Relaxed structures: AlAs

In AlAs, every Al atom was replaced by Ga or Sn. Each began in the structure of AlAs, and the atoms and the lattice relaxed within its symmetry.

AlAs (P63/mmc), relaxed in PBEsol (VASP):
{"group": "P6_3/mmc", "cell": {"a": 3.737, "c": 5.974}, "sites": [["Al", "2a", 0, 0, 0], ["As", "2c", "1/3", "2/3", 0.25]]}

AlAs (P63/mmc), relaxed in LDA (ABINIT):
{"group": "P6_3/mmc", "cell": {"a": 3.702, "c": 5.922}, "sites": [["Al", "2a", 0, 0, 0], ["As", "2c", "1/3", "2/3", 0.25]]}

AlAs (P63/mmc), relaxed in MS1 (VASP):
{"group": "P6_3/mmc", "cell": {"a": 3.768, "c": 5.901}, "sites": [["Al", "2a", 0, 0, 0], ["As", "2c", "1/3", "2/3", 0.25]]}

AlAs (P63/mmc), relaxed in M06-SX (VASP):
{"group": "P6_3/mmc", "cell": {"a": 3.709, "c": 5.923}, "sites": [["Al", "2a", 0, 0, 0], ["As", "2c", "1/3", "2/3", 0.25]]}

GaAs (P63/mmc), relaxed in PBEsol (VASP):
{"group": "P6_3/mmc", "cell": {"a": 3.703, "c": 6.359}, "sites": [["As", "2c", "1/3", "2/3", 0.25], ["Ga", "2a", 0, 0, 0]]}

GaAs (P63/mmc), relaxed in LDA (ABINIT):
{"group": "P6_3/mmc", "cell": {"a": 3.668, "c": 6.3}, "sites": [["As", "2c", "1/3", "2/3", 0.25], ["Ga", "2a", 0, 0, 0]]}

GaAs (P63/mmc), relaxed in MS1 (VASP):
{"group": "P6_3/mmc", "cell": {"a": 3.767, "c": 6.183}, "sites": [["As", "2c", "1/3", "2/3", 0.25], ["Ga", "2a", 0, 0, 0]]}

GaAs (P63/mmc), relaxed in M06-SX (VASP):
{"group": "P6_3/mmc", "cell": {"a": 3.705, "c": 6.302}, "sites": [["As", "2c", "1/3", "2/3", 0.25], ["Ga", "2a", 0, 0, 0]]}

SnAs (P63/mmc), relaxed in PBEsol (VASP):
{"group": "P6_3/mmc", "cell": {"a": 3.956, "c": 7.01}, "sites": [["As", "2c", "1/3", "2/3", 0.25], ["Sn", "2a", 0, 0, 0]]}

SnAs (P63/mmc), relaxed in LDA (ABINIT):
{"group": "P6_3/mmc", "cell": {"a": 3.923, "c": 6.958}, "sites": [["As", "2c", "1/3", "2/3", 0.25], ["Sn", "2a", 0, 0, 0]]}

SnAs (P63/mmc), relaxed in MS1 (VASP):
{"group": "P6_3/mmc", "cell": {"a": 3.974, "c": 7.03}, "sites": [["As", "2c", "1/3", "2/3", 0.25], ["Sn", "2a", 0, 0, 0]]}

SnAs (P63/mmc), relaxed in HSE06 (VASP):
{"group": "P6_3/mmc", "cell": {"a": 3.975, "c": 6.99}, "sites": [["As", "2c", "1/3", "2/3", 0.25], ["Sn", "2a", 0, 0, 0]]}

SnAs (P63/mmc), relaxed in M06-SX (VASP):
{"group": "P6_3/mmc", "cell": {"a": 3.942, "c": 7.001}, "sites": [["As", "2c", "1/3", "2/3", 0.25], ["Sn", "2a", 0, 0, 0]]}

SnAs (P63/mmc), held on the lattice of AlAs, relaxed in PBEsol (VASP):
{"group": "P6_3/mmc", "cell": {"a": 3.738, "c": 5.973}, "sites": [["As", "2c", "1/3", "2/3", 0.25], ["Sn", "2a", 0, 0, 0]]}

SnAs (P63/mmc), held on the lattice of AlAs, relaxed in LDA (ABINIT):
{"group": "P6_3/mmc", "cell": {"a": 3.702, "c": 5.923}, "sites": [["As", "2c", "1/3", "2/3", 0.25], ["Sn", "2a", 0, 0, 0]]}

SnAs (P63/mmc), held on the lattice of AlAs, relaxed in r2SCAN (VASP):
{"group": "P6_3/mmc", "cell": {"a": 3.755, "c": 5.918}, "sites": [["As", "2c", "1/3", "2/3", 0.25], ["Sn", "2a", 0, 0, 0]]}

SnAs (P63/mmc), held on the lattice of AlAs, relaxed in MS1 (VASP):
{"group": "P6_3/mmc", "cell": {"a": 3.768, "c": 5.901}, "sites": [["As", "2c", "1/3", "2/3", 0.25], ["Sn", "2a", 0, 0, 0]]}

SnAs (P63/mmc), held on the lattice of AlAs, relaxed in HSE06 (VASP):
{"group": "P6_3/mmc", "cell": {"a": 3.741, "c": 5.924}, "sites": [["As", "2c", "1/3", "2/3", 0.25], ["Sn", "2a", 0, 0, 0]]}

SnAs (P63/mmc), held on the lattice of AlAs, relaxed in M06-SX (VASP):
{"group": "P6_3/mmc", "cell": {"a": 3.709, "c": 5.923}, "sites": [["As", "2c", "1/3", "2/3", 0.25], ["Sn", "2a", 0, 0, 0]]}
